Relaxed structures: Ti5CuSb2

In Ti5CuSb2, one Cu atom in 4 was replaced by Li, Fe or Zn. All runs used one cell of 32 atoms, in which the atoms and the lattice relaxed.

Ti5CuSb2 (C2/c), relaxed in r2SCAN+rVV10:
{"group": "C2/c", "cell": {"a": 11.559, "b": 10.371, "c": 5.107, "beta": 116.21}, "sites": [["Cu", "4e", 0, 0.0001, 0.75], ["Sb", "8f", 0.1639, 0.3361, 0.6639], ["Ti", "4e", 0, 0.5, 0.75], ["Ti", "8f", 0.0741, 0.214, 0.074], ["Ti", "8f", 0.214, 0.0741, 0.714]]}

Ti5CuSb2 (C2/c), relaxed in HSE06:
{"group": "C2/c", "cell": {"a": 11.543, "b": 10.34, "c": 5.135, "beta": 116.4}, "sites": [["Cu", "4e", 0, 0.0001, 0.25], ["Sb", "8f", 0.164, 0.336, 0.6639], ["Ti", "4e", 0, 0.5, 0.25], ["Ti", "8f", 0.0748, 0.2175, 0.0744], ["Ti", "8f", 0.2175, 0.0748, 0.7174]]}

Li substituting for Cu in Ti5CuSb2 (C2/c), 1 in 4, relaxed in r2SCAN:
32
Lattice="-5.2071 5.2075 -2.5645 -5.2071 -5.2075 -2.5645 -0.0036 0 10.2652" pbc="T T T"
Ti -5.98 -2.988 -2.569
Ti -8.146 -0.783 -2.583
Sb -6.916 1.703 -2.566
Ti -5.21 -0.001 -1.279
Ti -4.424 -2.933 -0.016
Sb -6.916 -1.708 0.001
Ti -2.225 -0.774 -0.003
Ti -8.144 0.784 0.019
Sb -3.506 1.707 -0.001
Ti -5.991 2.943 -0.018
Li -5.208 -5.201 1.285
Ti -5.208 -0.005 1.285
Cu 0 0 1.273
Ti -5.993 -2.933 2.586
Sb -3.501 -1.708 2.569
Ti -8.192 -0.774 2.573
Ti -2.273 0.784 2.551
Sb -6.911 1.707 2.571
Ti -4.426 2.943 2.588
Ti -5.207 -0.001 3.849
Ti -4.437 -2.988 5.139
Sb -6.913 -1.702 5.136
Ti -8.197 0.773 5.134
Sb -3.501 1.703 5.136
Ti -5.983 2.979 5.137
Ti -2.271 -0.783 5.153
Ti -5.21 0.006 6.418
Cu -0.003 0 6.426
Cu -5.21 5.2 6.418
Sb -3.508 -1.702 7.699
Ti -2.223 0.773 7.701
Ti -4.437 2.979 7.698

Li substituting for Cu in Ti5CuSb2 (C2/c), 1 in 4, relaxed in PBEsol:
32
Lattice="-5.175 5.1752 -2.5269 -5.175 -5.1752 -2.5269 -0.004 0 10.1155" pbc="T T T"
Ti -5.942 -2.972 -2.534
Ti -8.102 -0.774 -2.544
Sb -6.878 1.694 -2.53
Ti -5.18 0 -1.259
Ti -4.402 -2.921 -0.016
Sb -6.877 -1.701 0.001
Ti -2.209 -0.767 -0.005
Ti -8.099 0.774 0.02
Sb -3.483 1.701 -0.001
Ti -5.951 2.93 -0.018
Li -5.176 -5.17 1.266
Ti -5.176 -0.005 1.266
Cu -0.001 0 1.255
Ti -5.951 -2.921 2.549
Sb -3.476 -1.701 2.532
Ti -8.144 -0.767 2.538
Ti -2.254 0.774 2.513
Sb -6.87 1.701 2.534
Ti -4.402 2.93 2.551
Ti -5.173 0 3.792
Ti -4.411 -2.972 5.067
Sb -6.873 -1.694 5.061
Ti -2.251 -0.774 5.077
Ti -8.149 0.767 5.058
Sb -3.475 1.694 5.063
Ti -5.945 2.963 5.063
Ti -5.178 0.006 6.324
Cu -0.002 0 6.332
Cu -5.178 5.168 6.324
Sb -3.484 -1.694 7.588
Ti -2.208 0.767 7.59
Ti -4.412 2.963 7.586

Li substituting for Cu in Ti5CuSb2 (C2/c), 1 in 4, relaxed in r2SCAN+rVV10:
32
Lattice="-5.1935 5.1939 -2.5549 -5.1935 -5.1939 -2.5549 -0.0033 0 10.2264" pbc="T T T"
Ti -5.965 -2.98 -2.56
Ti -8.127 -0.78 -2.573
Sb -6.899 1.699 -2.557
Ti -5.196 -0.001 -1.274
Ti -4.414 -2.928 -0.016
Sb -6.899 -1.704 0.001
Ti -2.219 -0.772 -0.004
Ti -8.126 0.781 0.018
Sb -3.496 1.704 0
Ti -5.975 2.938 -0.017
Li -5.195 -5.188 1.28
Ti -5.195 -0.005 1.28
Cu 0 0 1.268
Ti -2.264 0.781 2.542
Ti -5.976 -2.928 2.576
Sb -3.491 -1.704 2.559
Ti -8.17 -0.772 2.564
Sb -6.893 1.704 2.56
Ti -4.415 2.938 2.577
Ti -5.193 -0.001 3.834
Ti -4.425 -2.98 5.12
Sb -6.895 -1.699 5.116
Ti -2.262 -0.78 5.133
Ti -8.175 0.77 5.113
Sb -3.491 1.699 5.117
Ti -5.967 2.971 5.118
Ti -5.196 0.006 6.393
Cu -0.003 0 6.402
Cu -5.196 5.187 6.393
Sb -3.498 -1.699 7.67
Ti -2.218 0.77 7.673
Ti -4.426 2.971 7.668

Li substituting for Cu in Ti5CuSb2 (C2/c), 1 in 4, relaxed in HSE06:
32
Lattice="-5.1805 5.1809 -2.5652 -5.1805 -5.1809 -2.5652 -0.0022 0 10.2653" pbc="T T T"
Cu -10.358 -0.001 -3.843
Ti -5.955 -2.94 -2.565
Ti -8.067 -0.789 -2.578
Sb -6.88 1.697 -2.566
Ti -5.183 -0.001 -1.281
Ti -4.391 -2.881 -0.012
Sb -6.88 -1.699 0
Ti -2.247 -0.777 0
Ti -8.067 0.789 0.01
Sb -3.485 1.698 0
Ti -5.967 2.896 -0.011
Li -5.181 -5.172 1.284
Ti -5.181 -0.005 1.284
Ti -5.972 -2.881 2.58
Sb -3.482 -1.699 2.568
Ti -8.115 -0.777 2.568
Ti -2.296 0.789 2.559
Sb -6.877 1.698 2.569
Ti -4.396 2.896 2.579
Ti -5.18 -0.001 3.849
Ti -4.407 -2.94 5.134
Sb -6.878 -1.696 5.135
Ti -2.296 -0.789 5.147
Ti -8.118 0.775 5.134
Sb -3.483 1.697 5.135
Ti -5.961 2.927 5.136
Ti -5.182 0.007 6.417
Cu -0.005 -0.001 6.412
Cu -5.182 5.173 6.417
Sb -3.487 -1.696 7.699
Ti -2.246 0.775 7.7
Ti -4.404 2.927 7.698

Fe substituting for Cu in Ti5CuSb2 (C2/c), 1 in 4, relaxed in r2SCAN:
32
Lattice="-5.207 5.2014 -2.5762 -5.207 -5.2014 -2.5762 0.0302 0 10.2428" pbc="T T T"
Ti -5.973 -2.978 -2.586
Sb -6.902 1.701 -2.582
Ti -8.277 -0.761 -2.535
Ti -5.187 0.013 -1.302
Cu -5.204 5.18 -1.308
Ti -4.454 -3.07 0.02
Sb -6.909 -1.692 -0.03
Ti -2.211 -0.773 -0.023
Ti -8.282 0.737 -0.042
Sb -3.486 1.695 -0.009
Ti -5.944 3.023 0.001
Fe -5.196 -4.98 1.265
Ti -5.196 0 1.265
Ti -5.938 -3.07 2.509
Sb -6.906 1.695 2.538
Ti -4.448 3.023 2.529
Sb -3.482 -1.692 2.56
Ti -8.18 -0.773 2.553
Ti -2.11 0.737 2.571
Ti -5.204 0.013 3.831
Cu -5.187 5.18 3.838
Ti -4.419 -2.978 5.115
Sb -6.899 -1.711 5.11
Ti -2.115 -0.761 5.065
Ti -8.164 0.766 5.102
Sb -3.49 1.701 5.112
Ti -5.951 2.971 5.104
Cu -5.181 -5.193 6.386
Ti -5.181 -0.027 6.386
Sb -3.462 -1.711 7.663
Ti -2.197 0.766 7.67
Ti -4.41 2.971 7.668

Fe substituting for Cu in Ti5CuSb2 (C2/c), 1 in 4, relaxed in PBEsol:
32
Lattice="-5.1768 5.1717 -2.533 -5.1768 -5.1717 -2.533 0.0243 0 10.0825" pbc="T T T"
Ti -5.934 -2.965 -2.538
Ti -8.22 -0.754 -2.494
Sb -6.865 1.696 -2.534
Ti -5.156 0.007 -1.275
Cu -5.17 5.157 -1.284
Ti -4.426 -3.044 0.019
Sb -6.874 -1.693 -0.022
Ti -2.198 -0.765 -0.016
Ti -8.225 0.729 -0.038
Sb -3.462 1.692 -0.006
Ti -5.905 3.018 0.008
Fe -5.168 -4.982 1.248
Ti -5.168 0 1.248
Ti -5.91 -3.044 2.477
Sb -3.462 -1.693 2.518
Ti -8.137 -0.765 2.512
Ti -2.11 0.729 2.534
Sb -6.874 1.692 2.502
Ti -4.43 3.018 2.488
Ti -5.179 0.007 3.771
Cu -5.165 5.157 3.78
Ti -4.402 -2.965 5.034
Sb -6.869 -1.708 5.034
Ti -2.115 -0.754 4.99
Ti -8.121 0.756 5.025
Sb -3.47 1.696 5.03
Ti -5.919 2.959 5.03
Cu -5.156 -5.164 6.289
Ti -5.156 -0.025 6.289
Sb -3.443 -1.708 7.544
Ti -4.392 2.959 7.548
Ti -2.19 0.756 7.553

Fe substituting for Cu in Ti5CuSb2 (C2/c), 1 in 4, relaxed in r2SCAN+rVV10:
32
Lattice="-5.1929 5.1878 -2.5644 -5.1929 -5.1878 -2.5644 0.028 0 10.2" pbc="T T T"
Ti -5.956 -2.971 -2.572
Sb -6.885 1.697 -2.569
Ti -8.251 -0.759 -2.525
Ti -5.174 0.011 -1.295
Cu -5.19 5.169 -1.302
Ti -4.441 -3.057 0.019
Sb -6.892 -1.69 -0.028
Ti -2.206 -0.772 -0.021
Ti -8.255 0.735 -0.039
Sb -3.476 1.692 -0.007
Ti -5.928 3.016 0.001
Fe -5.182 -4.977 1.261
Ti -5.182 0 1.261
Ti -5.924 -3.057 2.502
Sb -3.473 -1.69 2.549
Ti -8.158 -0.772 2.543
Sb -6.889 1.692 2.529
Ti -4.437 3.016 2.52
Ti -2.11 0.735 2.56
Ti -5.191 0.011 3.816
Cu -5.175 5.169 3.824
Ti -2.114 -0.759 5.046
Ti -4.409 -2.971 5.094
Sb -6.883 -1.707 5.09
Ti -8.144 0.763 5.082
Sb -3.48 1.697 5.09
Ti -5.936 2.964 5.085
Cu -5.168 -5.18 6.361
Ti -5.168 -0.025 6.361
Sb -3.453 -1.707 7.631
Ti -2.193 0.763 7.639
Ti -4.4 2.964 7.637

Fe substituting for Cu in Ti5CuSb2 (C2/c), 1 in 4, relaxed in HSE06:
32
Lattice="-5.1772 5.1723 -2.5837 -5.1772 -5.1723 -2.5837 0.0384 0 10.2557" pbc="T T T"
Ti -5.945 -2.922 -2.599
Sb -6.862 1.689 -2.591
Ti -8.228 -0.758 -2.532
Ti -5.15 0.021 -1.308
Cu -5.18 5.138 -1.315
Ti -8.242 0.738 -0.051
Ti -4.435 -3.049 0.028
Sb -6.873 -1.668 -0.039
Ti -2.23 -0.778 -0.04
Sb -3.458 1.684 -0.009
Ti -5.915 2.956 -0.011
Fe -5.163 -4.9 1.262
Ti -5.163 0.01 1.262
Ti -5.891 -3.049 2.497
Sb -6.868 1.684 2.534
Ti -4.411 2.956 2.535
Sb -3.452 -1.668 2.563
Ti -8.096 -0.778 2.564
Ti -2.083 0.738 2.576
Ti -5.176 0.021 3.833
Cu -5.146 5.138 3.84
Ti -4.38 -2.922 5.123
Sb -6.858 -1.699 5.113
Ti -2.097 -0.758 5.056
Ti -8.081 0.773 5.107
Sb -3.463 1.689 5.116
Ti -5.915 2.918 5.103
Cu -5.144 -5.16 6.39
Ti -5.144 -0.034 6.39
Sb -3.429 -1.699 7.668
Ti -2.206 0.773 7.673
Ti -4.372 2.918 7.677

Zn substituting for Cu in Ti5CuSb2 (C2/c), 1 in 4, relaxed in r2SCAN:
32
Lattice="-5.2036 5.2037 -2.5658 -5.2036 -5.2037 -2.5658 -0.0022 0 10.2676" pbc="T T T"
Ti -5.975 -2.976 -2.57
Ti -8.155 -0.777 -2.577
Sb -6.908 1.705 -2.572
Ti -5.208 0 -1.281
Ti -4.426 -2.95 -0.01
Sb -6.91 -1.707 0.002
Ti -2.229 -0.772 -0.003
Ti -8.153 0.777 0.011
Sb -3.499 1.704 -0.005
Ti -5.982 2.948 -0.009
Cu -10.407 0 1.299
Ti -5.204 0 1.285
Cu -0.002 0 1.27
Ti -5.982 -2.95 2.579
Sb -3.499 -1.707 2.568
Ti -8.18 -0.772 2.572
Ti -2.256 0.777 2.559
Sb -6.91 1.704 2.574
Ti -4.426 2.948 2.578
Ti -5.201 0 3.85
Zn -0.001 0 3.85
Ti -4.434 -2.976 5.139
Sb -6.909 -1.702 5.134
Ti -2.254 -0.777 5.146
Ti -8.184 0.772 5.137
Sb -3.501 1.705 5.141
Ti -5.976 2.978 5.134
Ti -5.206 0 6.418
Sb -3.502 -1.702 7.703
Ti -2.227 0.772 7.7
Ti -4.435 2.978 7.702
Cu -0.002 0 8.984

Zn substituting for Cu in Ti5CuSb2 (C2/c), 1 in 4, relaxed in PBEsol:
32
Lattice="-5.1721 5.1722 -2.5292 -5.1721 -5.1722 -2.5292 -0.0023 0 10.1214" pbc="T T T"
Ti -5.937 -2.96 -2.534
Ti -8.108 -0.77 -2.541
Sb -6.871 1.697 -2.535
Ti -5.177 0 -1.262
Ti -4.403 -2.933 -0.011
Sb -6.872 -1.7 0.001
Ti -2.214 -0.766 -0.003
Ti -8.105 0.77 0.011
Sb -3.476 1.698 -0.004
Ti -5.944 2.933 -0.01
Cu -10.343 0 1.282
Ti -5.173 -0.001 1.266
Cu -0.003 0 1.251
Ti -5.943 -2.933 2.544
Sb -3.474 -1.7 2.531
Ti -8.132 -0.766 2.536
Ti -2.241 0.77 2.521
Sb -6.87 1.698 2.537
Ti -4.402 2.933 2.543
Ti -5.169 0 3.795
Zn -0.001 0 3.796
Ti -4.408 -2.96 5.066
Sb -6.87 -1.695 5.061
Ti -2.238 -0.77 5.074
Ti -8.137 0.765 5.064
Sb -3.475 1.697 5.068
Ti -5.938 2.961 5.061
Ti -5.174 0 6.327
Cu -5.174 5.171 6.327
Sb -3.478 -1.695 7.593
Ti -2.211 0.765 7.591
Ti -4.41 2.961 7.593

Zn substituting for Cu in Ti5CuSb2 (C2/c), 1 in 4, relaxed in r2SCAN+rVV10:
32
Lattice="-5.19 5.19 -2.5563 -5.19 -5.19 -2.5563 -0.0018 0 10.2288" pbc="T T T"
Ti -5.96 -2.969 -2.56
Ti -8.135 -0.775 -2.568
Sb -6.892 1.701 -2.562
Ti -5.194 0 -1.277
Ti -4.415 -2.943 -0.01
Sb -6.893 -1.703 0.001
Ti -2.223 -0.77 -0.003
Ti -8.133 0.775 0.01
Sb -3.49 1.701 -0.005
Ti -5.966 2.942 -0.009
Cu -10.379 0 1.294
Ti -5.191 -0.001 1.28
Cu -0.002 0 1.265
Ti -2.249 0.775 2.549
Ti -5.966 -2.943 2.569
Sb -3.488 -1.703 2.558
Ti -8.158 -0.77 2.562
Sb -6.892 1.701 2.564
Ti -4.415 2.942 2.568
Ti -5.187 0 3.836
Zn -0.001 0 3.836
Ti -4.422 -2.969 5.119
Sb -6.891 -1.699 5.115
Ti -2.246 -0.775 5.127
Ti -8.163 0.77 5.117
Sb -3.49 1.701 5.121
Ti -5.96 2.97 5.115
Ti -5.192 0 6.394
Sb -3.492 -1.699 7.673
Ti -2.221 0.77 7.671
Ti -4.423 2.97 7.673
Cu -0.002 -0.001 8.95

Zn substituting for Cu in Ti5CuSb2 (C2/c), 1 in 4, relaxed in HSE06:
32
Lattice="-5.1773 5.1772 -2.568 -5.1773 -5.1772 -2.568 -0.0006 0 10.2732" pbc="T T T"
Ti -5.951 -2.924 -2.571
Ti -8.079 -0.782 -2.575
Sb -6.873 1.698 -2.574
Ti -5.181 -0.001 -1.281
Ti -4.394 -2.901 -0.009
Sb -6.875 -1.7 0.002
Ti -2.253 -0.776 -0.002
Ti -8.078 0.78 0.007
Sb -3.478 1.696 -0.007
Ti -5.959 2.899 -0.006
Ti -5.178 0.001 1.284
Cu 0 0 1.276
Ti -5.961 -2.901 2.578
Sb -3.48 -1.7 2.567
Ti -8.102 -0.776 2.571
Ti -2.277 0.78 2.562
Sb -6.877 1.696 2.576
Ti -4.396 2.899 2.575
Ti -5.174 -0.001 3.85
Zn 0 0 3.852
Ti -4.404 -2.924 5.14
Sb -6.875 -1.694 5.136
Ti -2.277 -0.782 5.143
Ti -8.103 0.777 5.141
Sb -3.483 1.698 5.143
Ti -5.953 2.926 5.135
Ti -5.178 0 6.421
Cu -0.001 0 6.429
Sb -3.481 -1.694 7.706
Ti -2.253 0.777 7.701
Ti -4.403 2.926 7.707
Cu -0.001 0.001 8.989
